Relaxed structures: Hf2ZrTiN4Br4

Sheets with different numbers of (001) layers were taken from layered Hf2ZrTiN4Br4, stacked as in the bulk. Indices refer to the conventional cell of the ordered crystal (Fmm2). Each sheet stands free in vacuum, and its atoms and in-plane lattice relaxed.

Hf2ZrTiN4Br4 (Fmm2), relaxed in r2SCAN+D3(BJ) (VASP):
{"group": "Fmm2", "cell": {"a": 7.039, "b": 8.099, "c": 17.18}, "sites": [["Br", "8c", 0, 0.249, 0.0804], ["Br", "8d", 0.2373, 0, 0.9174], ["Hf", "8b", 0.25, 0.25, 0.2008], ["N", "8c", 0, 0.2464, 0.7691], ["N", "8d", 0.2434, 0, 0.7334], ["Ti", "4a", 0, 0, 0.7933], ["Zr", "4a", 0, 0, 0.3044]]}

A sheet of Hf2ZrTiN4Br4 (Fmm2), 1 layer, relaxed in r2SCAN+D3(BJ) (VASP):
12
Lattice="5.3641 0.0088 0 -0.7532 5.311 0 0 0 18.7989" pbc="T T F"
Br 2.663 0.021 6.498
Br -0.357 2.639 6.498
Hf 3.835 1.334 8.576
Hf 0.776 3.985 8.576
N 2.336 2.695 9.139
N 4.58 5.284 9.139
N 4.966 2.683 9.746
N 1.95 5.297 9.746
Ti 3.458 3.99 10.17
Zr 1.153 1.33 10.362
Br 2.365 2.729 12.303
Br 4.551 5.251 12.303

A sheet of Hf2ZrTiN4Br4 (Fmm2), 1 layer, relaxed in PBE+D3(BJ) (VASP):
12
Lattice="5.3702 0.0024 0 -0.7604 5.3161 0 0 0 18.7989" pbc="T T F"
Br 2.667 0.017 6.488
Br -0.362 2.643 6.488
Hf 3.838 1.331 8.576
Hf 0.772 3.988 8.576
N 2.335 2.694 9.136
N 4.58 5.284 9.136
N 4.968 2.679 9.757
N 1.946 5.298 9.757
Ti 3.457 3.989 10.169
Zr 1.152 1.33 10.36
Br 2.365 2.729 12.307
Br 4.55 5.249 12.307

A sheet of Hf2ZrTiN4Br4 (Fmm2), 2 layers, relaxed in r2SCAN+D3(BJ) (VASP):
24
Lattice="5.3644 0.0082 0 -0.7539 5.3111 0 0 0 27.3647" pbc="T T F"
Br 2.662 0.021 6.479
Br -0.357 2.638 6.479
Hf 3.835 1.334 8.556
Hf 0.776 3.985 8.556
N 2.336 2.695 9.116
N 4.58 5.284 9.116
N 4.966 2.682 9.726
N 1.95 5.297 9.726
Ti 3.458 3.989 10.147
Zr 1.153 1.33 10.339
Br 2.365 2.728 12.276
Br 4.551 5.251 12.276
Br 4.982 2.668 15.09
Br 1.934 5.311 15.09
Hf 3.835 1.334 17.165
Hf 0.776 3.985 17.165
N 0.03 0.035 17.725
N 2.275 2.625 17.725
N 2.661 0.023 18.334
N -0.355 2.637 18.334
Ti 1.153 1.33 18.756
Zr 3.458 3.989 18.948
Br 0.06 0.069 20.889
Br 2.245 2.591 20.889

A sheet of Hf2ZrTiN4Br4 (Fmm2), 2 layers, relaxed in PBE+D3(BJ) (VASP):
24
Lattice="5.3711 0.0013 0 -0.7617 5.3168 0 0 0 27.3647" pbc="T T F"
Br 2.668 0.016 6.485
Br -0.363 2.643 6.485
Hf 3.838 1.33 8.572
Hf 0.772 3.988 8.572
N 2.335 2.694 9.13
N 4.579 5.283 9.13
N 4.968 2.679 9.754
N 1.946 5.298 9.754
Ti 3.457 3.989 10.164
Zr 1.152 1.33 10.353
Br 2.365 2.728 12.294
Br 4.55 5.249 12.294
Br 2.686 0 15.066
Br -0.381 2.659 15.066
Hf 3.838 1.33 17.148
Hf 0.772 3.988 17.148
N 0.03 0.034 17.705
N 2.275 2.625 17.705
N 2.664 0.02 18.329
N -0.359 2.639 18.329
Ti 1.152 1.33 18.739
Zr 3.457 3.989 18.929
Br 0.06 0.069 20.876
Br 2.245 2.59 20.876
